Relaxed structures: Pb2ZrTiO6

A uniaxial stress strained Pb2ZrTiO6 along [100]. Positive strain is tensile. Indices refer to the conventional cell of the ordered crystal (Pmm2). On the tetragonal axes of the simpler crystal in which Ti and Zr aren't told apart, [100] is of the type <100>. The atoms and the rest of the lattice relaxed, so that the only stress is the imposed one.

Pb2ZrTiO6 (Pmm2), -1.5% uniaxial strain along [100], relaxed in PBEsol (Quantum ESPRESSO):
{"group": "Pmm2", "cell": {"a": 3.947, "b": 7.942, "c": 4.327}, "sites": [["O", "1a", 0, 0, 0.5279], ["O", "1b", 0, 0.5, 0.5069], ["O", "1c", 0.5, 0, 0.9727], ["O", "1d", 0.5, 0.5, 0.0098], ["O", "2h", 0.5, 0.2613, 0.5117], ["Pb", "2g", 0, 0.2587, 0.869], ["Ti", "1d", 0.5, 0.5, 0.416], ["Zr", "1c", 0.5, 0, 0.425]]}

Pb2ZrTiO6 (Pmm2), -0.75% uniaxial strain along [100], relaxed in PBEsol (Quantum ESPRESSO):
{"group": "Pmm2", "cell": {"a": 3.978, "b": 7.938, "c": 4.299}, "sites": [["O", "1a", 0, 0, 0.5241], ["O", "1b", 0, 0.5, 0.5056], ["O", "1c", 0.5, 0, 0.9719], ["O", "1d", 0.5, 0.5, 0.0084], ["O", "2h", 0.5, 0.2615, 0.5124], ["Pb", "2g", 0, 0.259, 0.8698], ["Ti", "1d", 0.5, 0.5, 0.4173], ["Zr", "1c", 0.5, 0, 0.4279]]}

Pb2ZrTiO6 (Pmm2), +0.75% uniaxial strain along [100], relaxed in PBEsol (Quantum ESPRESSO):
{"group": "Pmm2", "cell": {"a": 4.038, "b": 7.928, "c": 4.252}, "sites": [["O", "1a", 0, 0, 0.517], ["O", "1b", 0, 0.5, 0.5034], ["O", "1c", 0.5, 0, 0.9711], ["O", "1d", 0.5, 0.5, 0.006], ["O", "2h", 0.5, 0.2618, 0.5137], ["Pb", "2g", 0, 0.2593, 0.8707], ["Ti", "1d", 0.5, 0.5, 0.4197], ["Zr", "1c", 0.5, 0, 0.4334]]}

Pb2ZrTiO6 (Pmm2), +1.5% uniaxial strain along [100], relaxed in PBEsol (Quantum ESPRESSO):
{"group": "Pmm2", "cell": {"a": 4.068, "b": 7.921, "c": 4.232}, "sites": [["O", "1a", 0, 0, 0.5138], ["O", "1b", 0, 0.5, 0.5026], ["O", "1c", 0.5, 0, 0.9708], ["O", "1d", 0.5, 0.5, 0.0051], ["O", "2h", 0.5, 0.262, 0.5144], ["Pb", "2g", 0, 0.2594, 0.871], ["Ti", "1d", 0.5, 0.5, 0.4207], ["Zr", "1c", 0.5, 0, 0.4358]]}

Pb2ZrTiO6 (Pmm2), +1.5% uniaxial strain along [100], other dimensions held, relaxed in PBEsol (Quantum ESPRESSO):
{"group": "Pmm2", "cell": {"a": 4.068, "b": 7.934, "c": 4.274}, "sites": [["O", "1a", 0, 0, 0.5151], ["O", "1b", 0, 0.5, 0.5044], ["O", "1c", 0.5, 0, 0.9732], ["O", "1d", 0.5, 0.5, 0.0093], ["O", "2h", 0.5, 0.2619, 0.5154], ["Pb", "2g", 0, 0.2592, 0.8669], ["Ti", "1d", 0.5, 0.5, 0.4196], ["Zr", "1c", 0.5, 0, 0.4333]]}
